Relaxed structures: Hf2NbC3

In Hf2NbC3, one Hf atom in 8 was replaced by Ti or Ta. All runs used one cell of 24 atoms, in which the atoms and the lattice relaxed.

Hf2NbC3 (P-3m1), relaxed in TM (VASP):
{"group": "P-3m1", "cell": {"a": 3.225, "c": 7.9}, "sites": [["C", "1a", 0, 0, 0], ["C", "2d", "1/3", "2/3", 0.3392], ["Hf", "2d", "1/3", "2/3", 0.8311], ["Nb", "1b", 0, 0, 0.5]]}

Ti substituting for Hf in Hf2NbC3 (P-3m1), 1 in 8, relaxed in r2SCAN (VASP):
{"group": "P3m1", "cell": {"a": 6.444, "c": 7.897}, "sites": [["C", "1a", 0, 0, 0.3393], ["C", "1b", "1/3", "2/3", 0.6617], ["C", "1c", "2/3", "1/3", 0.9995], ["C", "3d", 0.1644, 0.3287, 0.9973], ["C", "3d", 0.3276, 0.1638, 0.6636], ["C", "3d", 0.5003, 0.0005, 0.3391], ["Hf", "1b", "1/3", "2/3", 0.1679], ["Hf", "3d", 0.3323, 0.1661, 0.1671], ["Hf", "3d", 0.5001, 0.0001, 0.8308], ["Nb", "1c", "2/3", "1/3", 0.5], ["Nb", "3d", 0.1656, 0.3312, 0.5021], ["Ti", "1a", 0, 0, 0.8316]]}

Ti substituting for Hf in Hf2NbC3 (P-3m1), 1 in 8, relaxed in PBEsol (GPAW):
{"group": "P3m1", "cell": {"a": 6.411, "c": 7.854}, "sites": [["C", "1a", 0, 0, 0.3409], ["C", "1b", "1/3", "2/3", 0.66], ["C", "1c", "2/3", "1/3", 0.9995], ["C", "3d", 0.1639, 0.3277, 0.9967], ["C", "3d", 0.3269, 0.1635, 0.6626], ["C", "3d", 0.5002, 0.0005, 0.3407], ["Hf", "1b", "1/3", "2/3", 0.1678], ["Hf", "3d", 0.3323, 0.1662, 0.1677], ["Hf", "3d", 0.5001, 0.0001, 0.8303], ["Nb", "1c", "2/3", "1/3", 0.5007], ["Nb", "3d", 0.1657, 0.3314, 0.5019], ["Ti", "1a", 0, 0, 0.8312]]}

Ti substituting for Hf in Hf2NbC3 (P-3m1), 1 in 8, relaxed in TM (VASP):
{"group": "P3m1", "cell": {"a": 6.42, "c": 7.863}, "sites": [["C", "1a", 0, 0, 0.3394], ["C", "1b", "1/3", "2/3", 0.6614], ["C", "1c", "2/3", "1/3", 0.9996], ["C", "3d", 0.1642, 0.3283, 0.997], ["C", "3d", 0.3274, 0.1637, 0.6637], ["C", "3d", 0.5002, 0.0004, 0.3393], ["Hf", "1b", "1/3", "2/3", 0.1674], ["Hf", "3d", 0.3324, 0.1662, 0.1675], ["Hf", "3d", 0.5001, 0.0001, 0.8308], ["Nb", "1c", "2/3", "1/3", 0.5007], ["Nb", "3d", 0.1658, 0.3316, 0.5018], ["Ti", "1a", 0, 0, 0.8315]]}

Ta substituting for Hf in Hf2NbC3 (P-3m1), 1 in 8, relaxed in r2SCAN (VASP):
{"group": "P3m1", "cell": {"a": 6.455, "c": 7.903}, "sites": [["C", "1a", 0, 0, 0.3388], ["C", "1b", "1/3", "2/3", 0.6616], ["C", "1c", "2/3", "1/3", 0.9999], ["C", "3d", 0.0003, 0.5001, 0.3386], ["C", "3d", 0.1641, 0.3281, 0.9969], ["C", "3d", 0.3286, 0.1643, 0.6642], ["Hf", "1b", "1/3", "2/3", 0.1677], ["Hf", "3d", 0.3333, 0.1666, 0.1693], ["Hf", "3d", 0.5002, 0.0005, 0.8304], ["Nb", "1c", "2/3", "1/3", 0.5023], ["Nb", "3d", 0.1665, 0.333, 0.5006], ["Ta", "1a", 0, 0, 0.8297]]}

Ta substituting for Hf in Hf2NbC3 (P-3m1), 1 in 8, relaxed in PBEsol (GPAW):
{"group": "P3m1", "cell": {"a": 6.423, "c": 7.865}, "sites": [["C", "1a", 0, 0, 0.3404], ["C", "1b", "1/3", "2/3", 0.6599], ["C", "1c", "2/3", "1/3", 0.9998], ["C", "3d", 0.0002, 0.5001, 0.3404], ["C", "3d", 0.1638, 0.3277, 0.9966], ["C", "3d", 0.3283, 0.1642, 0.6626], ["Hf", "1b", "1/3", "2/3", 0.1677], ["Hf", "3d", 0.3332, 0.1666, 0.1696], ["Hf", "3d", 0.5002, 0.0005, 0.83], ["Nb", "1c", "2/3", "1/3", 0.5023], ["Nb", "3d", 0.1664, 0.3329, 0.5006], ["Ta", "1a", 0, 0, 0.83]]}

Ta substituting for Hf in Hf2NbC3 (P-3m1), 1 in 8, relaxed in TM (VASP):
{"group": "P3m1", "cell": {"a": 6.43, "c": 7.872}, "sites": [["C", "1a", 0, 0, 0.339], ["C", "1b", "1/3", "2/3", 0.6614], ["C", "1c", "2/3", "1/3", 0.9998], ["C", "3d", 0.0002, 0.5001, 0.3389], ["C", "3d", 0.1641, 0.3282, 0.9969], ["C", "3d", 0.3288, 0.1644, 0.6639], ["Hf", "1b", "1/3", "2/3", 0.1675], ["Hf", "3d", 0.3333, 0.1666, 0.1693], ["Hf", "3d", 0.5002, 0.0005, 0.8304], ["Nb", "1c", "2/3", "1/3", 0.5023], ["Nb", "3d", 0.1665, 0.3329, 0.5006], ["Ta", "1a", 0, 0, 0.8302]]}
